Relaxed structures: ScIn7N8

One point defect at a time was put into ScIn7N8: N vacancy (site 1 of 4); Sc-on-In antisite (site 3 of 4); Li interstitial. The perfect cell has 32 atoms. Its lattice was held, and the atoms relaxed.

ScIn7N8 (C2/m), relaxed in r2SCAN+D3(BJ)-ATM:
{"group": "C2/m", "cell": {"a": 21.413, "b": 3.278, "c": 5.668, "beta": 95.19}, "sites": [["In", "2d", 0, 0.5, 0.5], ["In", "4i", 0.1236, 0, 0.3727], ["In", "4i", 0.1246, 0.5, 0.8742], ["In", "4i", 0.2499, 0, 0.7492], ["N", "4i", 0.0601, 0.5, 0.18], ["N", "4i", 0.0617, 0, 0.6884], ["N", "4i", 0.1869, 0.5, 0.5615], ["N", "4i", 0.1872, 0, 0.0624], ["Sc", "2a", 0, 0, 0]]}

A neutral N vacancy (site 1 of 4) in ScIn7N8 (C2/m), 32-atom cell, relaxed in r2SCAN:
31
Lattice="-0.5065 3.2831 5.6552 0.5065 3.2831 -5.6552 -10.7421 -1.6416 0.0108" pbc="T T T"
In -4.993 3.285 -4.222
N -0.99 3.261 -3.915
In -7.753 1.622 -3.503
N -3.741 1.64 -3.146
In 0.251 1.643 -2.83
N -6.511 3.287 -2.467
In -2.471 3.284 -2.124
N -9.262 1.636 -1.733
In -5.247 1.635 -1.395
N -1.16 4.926 -1.051
N -1.158 1.641 -0.988
In -7.992 3.283 -0.693
In -8.062 -0.001 -0.611
N -3.981 -0.002 -0.353
N -3.97 3.284 -0.361
Sc -0.044 3.365 -0.082
Sc -0.043 6.488 -0.082
N -6.732 1.663 0.39
N -6.731 4.9 0.394
In -2.736 1.643 0.709
In -2.769 4.924 0.714
N -9.557 3.281 1.019
In -5.491 3.28 1.444
N -1.495 3.309 1.74
In -8.263 1.66 2.153
N -4.233 1.643 2.494
In -10.911 0.001 2.706
N -7.041 3.281 3.223
In -2.972 3.283 3.532
N -9.77 1.646 3.923
In -5.754 1.647 4.257

A neutral N vacancy (site 1 of 4) in ScIn7N8 (C2/m), 32-atom cell, relaxed in PBEsol:
31
Lattice="-0.5068 3.2774 5.6437 0.5068 3.2774 -5.6437 -10.7147 -1.6387 0.0137" pbc="T T T"
In -4.978 3.281 -4.21
N -0.978 3.258 -3.907
In -7.744 1.63 -3.502
N -3.724 1.635 -3.139
In 0.252 1.638 -2.82
N -6.489 3.286 -2.456
In -2.459 3.276 -2.117
N -9.246 1.623 -1.705
In -5.233 1.636 -1.395
N -1.147 1.635 -0.974
N -1.152 4.915 -1.041
In -7.976 3.278 -0.688
In -8.015 0.001 -0.63
N -3.97 -0.003 -0.352
N -3.957 3.279 -0.357
Sc -0.057 3.365 -0.081
Sc -0.054 6.467 -0.085
N -6.723 1.658 0.387
N -6.725 4.903 0.386
In -2.731 1.639 0.709
In -2.763 4.915 0.715
N -9.548 3.268 1.012
In -5.479 3.277 1.441
N -1.473 3.293 1.74
In -8.247 1.657 2.146
N -4.219 1.641 2.49
In -10.882 -0.004 2.703
N -7.027 3.283 3.205
In -2.961 3.278 3.527
N -9.753 1.645 3.937
In -5.738 1.644 4.246

A neutral N vacancy (site 1 of 4) in ScIn7N8 (C2/m), 32-atom cell, relaxed in r2SCAN+D3(BJ)-ATM:
31
Lattice="-0.5057 3.2778 5.6456 0.5057 3.2778 -5.6456 -10.7064 -1.6389 0.0124" pbc="T T T"
In -4.975 3.279 -4.214
N -0.986 3.255 -3.909
In -7.728 1.62 -3.496
N -3.727 1.637 -3.14
In 0.25 1.64 -2.824
N -6.489 3.281 -2.463
In -2.461 3.278 -2.119
N -9.23 1.634 -1.731
In -5.231 1.632 -1.392
N -1.156 4.918 -1.05
N -1.156 1.638 -0.987
In -7.966 3.278 -0.692
In -8.041 -0.001 -0.604
N -3.968 -0.002 -0.352
N -3.958 3.279 -0.359
Sc -0.041 3.357 -0.08
Sc -0.04 6.479 -0.079
N -6.71 1.661 0.391
N -6.71 4.892 0.394
In -2.727 1.64 0.708
In -2.758 4.916 0.712
N -9.523 3.276 1.02
In -5.472 3.275 1.443
N -1.489 3.303 1.736
In -8.237 1.656 2.15
N -4.219 1.641 2.49
In -10.873 0 2.7
N -7.018 3.275 3.22
In -2.962 3.278 3.527
N -9.738 1.643 3.915
In -5.737 1.645 4.251

A neutral Sc-on-In antisite (site 3 of 4) in ScIn7N8 (C2/m), 32-atom cell, relaxed in r2SCAN:
32
Lattice="-0.5065 3.2831 5.6552 0.5065 3.2831 -5.6552 -10.7421 -1.6416 0.0108" pbc="T T T"
Sc -10.23 1.642 -5.641
In -4.992 3.282 -4.231
N -0.985 3.283 -3.892
Sc -7.746 1.641 -3.529
N -3.731 1.64 -3.172
In -10.481 0.007 -2.822
In -10.48 3.276 -2.822
N -6.52 3.264 -2.484
In -2.469 3.285 -2.106
N -9.24 1.642 -1.761
In -5.247 1.641 -1.413
N -1.195 1.646 -1.017
N -1.196 4.921 -1.017
In -8.007 -0.001 -0.7
In -8.006 3.284 -0.7
N -3.995 0.001 -0.351
N -3.995 3.282 -0.349
Sc 0.002 3.283 -0.008
N -6.756 1.642 0.363
N -6.767 4.925 0.377
In -2.743 1.642 0.714
In -2.743 4.924 0.712
N -9.524 -0.04 1.041
N -9.524 3.323 1.041
In -5.499 3.284 1.425
N -1.477 3.283 1.762
In -8.281 1.642 2.113
N -4.244 1.643 2.485
N -7.028 3.303 3.171
In -2.968 3.282 3.55
N -9.76 1.641 3.893
In -5.779 1.642 4.24

A neutral Sc-on-In antisite (site 3 of 4) in ScIn7N8 (C2/m), 32-atom cell, relaxed in PBEsol:
32
Lattice="-0.5068 3.2774 5.6437 0.5068 3.2774 -5.6437 -10.7147 -1.6387 0.0137" pbc="T T T"
Sc -10.201 1.639 -5.625
In -4.978 3.277 -4.22
N -0.98 3.278 -3.884
Sc -7.727 1.638 -3.521
N -3.718 1.637 -3.164
In -10.452 0.008 -2.814
In -10.451 3.269 -2.814
N -6.508 3.254 -2.479
In -2.456 3.279 -2.098
N -9.217 1.639 -1.755
In -5.234 1.638 -1.41
N -1.182 1.644 -1.006
N -1.184 4.912 -1.006
In -7.988 -0.001 -0.697
In -7.987 3.279 -0.696
N -3.984 0.001 -0.35
N -3.984 3.276 -0.349
Sc -10.712 1.638 0.004
N -6.742 1.639 0.365
N -6.753 4.916 0.382
In -2.736 1.64 0.713
In -2.737 4.915 0.711
N -9.504 -0.047 1.036
N -9.505 3.325 1.036
In -5.485 3.278 1.425
N -1.468 3.277 1.759
In -8.268 1.639 2.107
N -4.233 1.641 2.482
N -7.017 3.3 3.164
In -2.954 3.276 3.547
N -9.737 1.638 3.886
In -5.771 1.64 4.231

A neutral Sc-on-In antisite (site 3 of 4) in ScIn7N8 (C2/m), 32-atom cell, relaxed in r2SCAN+D3(BJ)-ATM:
32
Lattice="-0.5057 3.2778 5.6456 0.5057 3.2778 -5.6456 -10.7064 -1.6389 0.0124" pbc="T T T"
Sc -10.195 1.639 -5.63
In -4.975 3.277 -4.223
N -0.981 3.278 -3.886
Sc -7.72 1.639 -3.522
N -3.717 1.637 -3.166
In -10.445 0.007 -2.815
In -10.444 3.27 -2.815
N -6.498 3.259 -2.479
In -2.46 3.279 -2.101
N -9.209 1.639 -1.756
In -5.23 1.638 -1.41
N -1.191 1.643 -1.015
N -1.192 4.913 -1.015
In -7.98 -0.001 -0.697
In -7.98 3.279 -0.697
N -3.981 0.001 -0.35
N -3.982 3.277 -0.348
Sc -10.704 1.638 0.005
N -6.734 1.639 0.364
N -6.744 4.917 0.378
In -2.733 1.639 0.713
In -2.734 4.916 0.711
N -9.492 -0.04 1.04
N -9.492 3.318 1.041
In -5.481 3.279 1.423
N -1.471 3.277 1.759
In -8.254 1.639 2.11
N -4.23 1.64 2.482
N -7.006 3.297 3.167
In -2.959 3.276 3.544
N -9.728 1.639 3.888
In -5.76 1.64 4.234

A neutral Li interstitial in ScIn7N8 (C2/m), 32-atom cell, relaxed in r2SCAN:
33
Lattice="-0.5065 3.2831 5.6552 0.5065 3.2831 -5.6552 -10.7421 -1.6416 0.0108" pbc="T T T"
N -1.002 3.284 -3.954
In -7.777 1.636 -3.595
N -3.752 1.615 -3.206
N -6.572 3.287 -2.548
In -2.499 3.282 -2.174
N -9.261 1.628 -1.822
In -5.369 1.766 -1.412
In -5.366 4.805 -1.415
N -1.18 1.658 -1.055
N -1.17 4.903 -1.06
In -8.029 -0.002 -0.772
In -8.116 3.284 -0.774
N -4.01 0 -0.445
N -4.009 3.285 -0.412
Sc -0.037 3.275 -0.053
Sc -10.731 -1.632 -0.002
N -6.817 1.633 0.302
N -6.812 4.931 0.299
In -2.782 1.636 0.659
In -2.777 4.929 0.66
N -9.551 -0.005 0.968
N -9.553 3.289 0.984
In -5.6 3.281 1.212
In -5.499 0.001 1.364
N -1.466 3.285 1.681
In -8.308 1.645 2.056
N -4.256 1.673 2.453
In -10.985 -0.025 2.756
In -10.988 3.306 2.769
N -6.95 3.285 3.122
Li -4.9 3.288 3.315
In -2.705 3.278 3.528
N -9.79 1.65 3.833

A neutral Li interstitial in ScIn7N8 (C2/m), 32-atom cell, relaxed in PBEsol:
33
Lattice="-0.5068 3.2774 5.6437 0.5068 3.2774 -5.6437 -10.7147 -1.6387 0.0137" pbc="T T T"
N -0.995 3.275 -3.947
In -7.762 1.633 -3.587
N -3.74 1.615 -3.197
N -6.558 3.282 -2.545
In -2.486 3.275 -2.167
N -9.239 1.627 -1.814
In -5.358 1.765 -1.408
In -5.354 4.793 -1.41
N -1.171 1.656 -1.043
N -1.158 4.893 -1.049
In -8.008 -0.002 -0.771
In -8.097 3.28 -0.77
N -3.997 0.001 -0.439
N -3.995 3.278 -0.411
Sc -0.036 3.269 -0.054
Sc -10.703 -1.629 0.001
N -6.803 1.629 0.305
N -6.798 4.925 0.302
In -2.775 1.632 0.659
In -2.771 4.92 0.659
N -9.531 -0.005 0.96
N -9.535 3.283 0.979
In -5.586 3.275 1.21
In -5.483 0.001 1.363
N -1.459 3.277 1.673
In -8.293 1.642 2.052
N -4.244 1.67 2.451
In -10.958 -0.026 2.75
In -0.249 4.94 2.751
N -6.936 3.278 3.116
Li -4.887 3.283 3.313
In -2.689 3.27 3.524
N -9.772 1.65 3.827

A neutral Li interstitial in ScIn7N8 (C2/m), 32-atom cell, relaxed in r2SCAN+D3(BJ)-ATM:
33
Lattice="-0.5057 3.2778 5.6456 0.5057 3.2778 -5.6456 -10.7064 -1.6389 0.0124" pbc="T T T"
N -0.999 3.278 -3.947
In -7.75 1.634 -3.587
N -3.741 1.611 -3.199
N -6.548 3.282 -2.543
In -2.49 3.277 -2.169
N -9.23 1.625 -1.817
In -5.349 1.762 -1.408
In -5.346 4.797 -1.411
N -1.177 1.656 -1.053
N -1.167 4.895 -1.058
In -8.002 -0.002 -0.769
In -8.088 3.279 -0.771
N -3.997 0 -0.445
N -3.994 3.279 -0.411
Sc -0.036 3.27 -0.053
Sc -10.696 -1.629 0
N -6.794 1.629 0.303
N -6.789 4.923 0.3
In -2.772 1.634 0.658
In -2.767 4.921 0.659
N -9.518 -0.005 0.968
N -9.52 3.284 0.984
In -5.58 3.275 1.21
In -5.481 0 1.362
N -1.461 3.28 1.678
In -8.279 1.642 2.054
N -4.245 1.671 2.45
In -10.95 -0.025 2.754
In -0.246 4.94 2.754
N -6.929 3.279 3.117
Li -4.888 3.283 3.309
In -2.699 3.273 3.522
N -9.759 1.648 3.829
